Relaxed structures: Si2GeSn

One point defect at a time was put into Si2GeSn: Si-on-Ge antisite; Sn vacancy; Ge-on-Sn antisite. The perfect cell has 32 atoms. Its lattice was held, and the atoms relaxed.

A neutral Si-on-Ge antisite in Si2GeSn (P-4m2), 32-atom cell, relaxed in PBE (GPAW):
{"group": "I-42m", "cell": {"a": 11.668, "c": 11.705}, "sites": [["Ge", "2b", 0, 0, 0.5], ["Ge", "4c", 0, 0.5, 0], ["Ge", "8i", 0.2491, 0.2491, 0.9998], ["Si", "2a", 0, 0, 0], ["Si", "8i", 0.1223, 0.1223, 0.1138], ["Si", "8i", 0.1255, 0.1255, 0.616], ["Si", "16j", 0.125, 0.3748, 0.3834], ["Sn", "16j", 0.0001, 0.2492, 0.2494]]}

A neutral Si-on-Ge antisite in Si2GeSn (P-4m2), 32-atom cell, relaxed in LDA (CP2K):
{"group": "I-42m", "cell": {"a": 11.394, "c": 11.421}, "sites": [["Ge", "2b", 0, 0, 0.5], ["Ge", "4c", 0, 0.5, 0], ["Ge", "8i", 0.2494, 0.2494, 0.9998], ["Si", "2a", 0, 0, 0], ["Si", "8i", 0.1231, 0.1231, 0.1144], ["Si", "8i", 0.1253, 0.1253, 0.6161], ["Si", "16j", 0.125, 0.3748, 0.3834], ["Sn", "16j", 0, 0.2494, 0.2496]]}

A neutral Sn vacancy in Si2GeSn (P-4m2), 32-atom cell, relaxed in PBE (GPAW):
{"group": "I-42m", "cell": {"a": 11.668, "c": 11.705}, "sites": [["Ge", "16j", 0.002, 0.2458, 0.7434], ["Si", "8i", 0.0874, 0.0874, 0.1413], ["Si", "8i", 0.1368, 0.1368, 0.6231], ["Si", "16j", 0.1232, 0.3696, 0.8652], ["Sn", "2b", 0, 0, 0.5], ["Sn", "4c", 0, 0.5, 0], ["Sn", "8i", 0.225, 0.225, 0.0019]]}

A neutral Sn vacancy in Si2GeSn (P-4m2), 32-atom cell, relaxed in LDA (CP2K):
{"group": "I-42m", "cell": {"a": 11.394, "c": 11.421}, "sites": [["Ge", "16j", 0.0017, 0.2456, 0.7433], ["Si", "8i", 0.0867, 0.0867, 0.1406], ["Si", "8i", 0.1371, 0.1371, 0.6229], ["Si", "16j", 0.1231, 0.3694, 0.8652], ["Sn", "2b", 0, 0, 0.5], ["Sn", "4c", 0, 0.5, 0], ["Sn", "8i", 0.2246, 0.2246, 0.0017]]}

A neutral Ge-on-Sn antisite in Si2GeSn (P-4m2), 32-atom cell, relaxed in PBE (GPAW):
{"group": "I-42m", "cell": {"a": 11.668, "c": 11.705}, "sites": [["Ge", "2a", 0, 0, 0], ["Ge", "16j", 0.0006, 0.248, 0.7525], ["Si", "8i", 0.119, 0.119, 0.1266], ["Si", "8i", 0.1258, 0.1258, 0.6341], ["Si", "16j", 0.1247, 0.3735, 0.3651], ["Sn", "2b", 0, 0, 0.5], ["Sn", "4c", 0, 0.5, 0], ["Sn", "8i", 0.2486, 0.2486, 0.9998]]}

A neutral Ge-on-Sn antisite in Si2GeSn (P-4m2), 32-atom cell, relaxed in LDA (CP2K):
{"group": "I-42m", "cell": {"a": 11.394, "c": 11.421}, "sites": [["Ge", "2a", 0, 0, 0], ["Ge", "16j", 0.0005, 0.248, 0.7525], ["Si", "8i", 0.119, 0.119, 0.1266], ["Si", "8i", 0.1258, 0.1258, 0.634], ["Si", "16j", 0.1247, 0.3736, 0.3652], ["Sn", "2b", 0, 0, 0.5], ["Sn", "4c", 0, 0.5, 0], ["Sn", "8i", 0.2485, 0.2485, 0.9998]]}
